Tetragonal Al5N3As2 from first principles

This crystal was built from In5P3As2 (I-4m2; itself made from InP by substitution) by replacing In by Al, then replacing P by N.

The geometry is from PBE (VASP, 520 eV cutoff) under symmetry constraints. Single-point runs followed with LAK (VASP).

Computing times, on virtual CPUs of a shared server
Method | k-points | One run
PBE (VASP) | 8×8×8 | 93 s on 1 CPU
LAK (VASP) | 8×8×8 | 4.5 min on 2 CPUs
One run is the wall time to compute the 10-atom cell from scratch, at fixed geometry with those k-points, plus any analysis of its bands, orbitals and charges, which differs between methods.

The density of states is a broadened average over interpolated bands, and can be 20% or more from the value at the Fermi level itself. The orbitals' densities at the program's own Fermi level add up to more than the PBE density of states. Two such values in three are over 10% too low, and some by half.

Property | PBE | LAK
Band gap (eV) | 0.00 | 0.35
Formation energy (eV/atom) | −0.722 | n/a
Volume per atom (Å³) | 14.73 | n/a
Density of states at E_F (states/eV per atom) | 0.05 | n/a

It has no band gap in PBE, and the states at the Fermi level are mainly As p.

The crystal is tetragonal (I-4m2). Its primitive cell in extended XYZ format, in Å:
10
Lattice="0 -3.5282 0 -3.5282 0 0 1.7641 -1.7641 -11.8303" pbc="T T T"
N -1.764 -3.528 -7.695
N 0 -1.764 -5.915
N -1.764 -3.528 -4.135
As 0 -1.764 -1.58
As 0 -1.764 -10.25
Al 0 0 0
Al 0 -3.528 -8.653
Al -1.764 -1.764 -6.805
Al 0 -3.528 -5.025
Al -1.764 -1.764 -3.177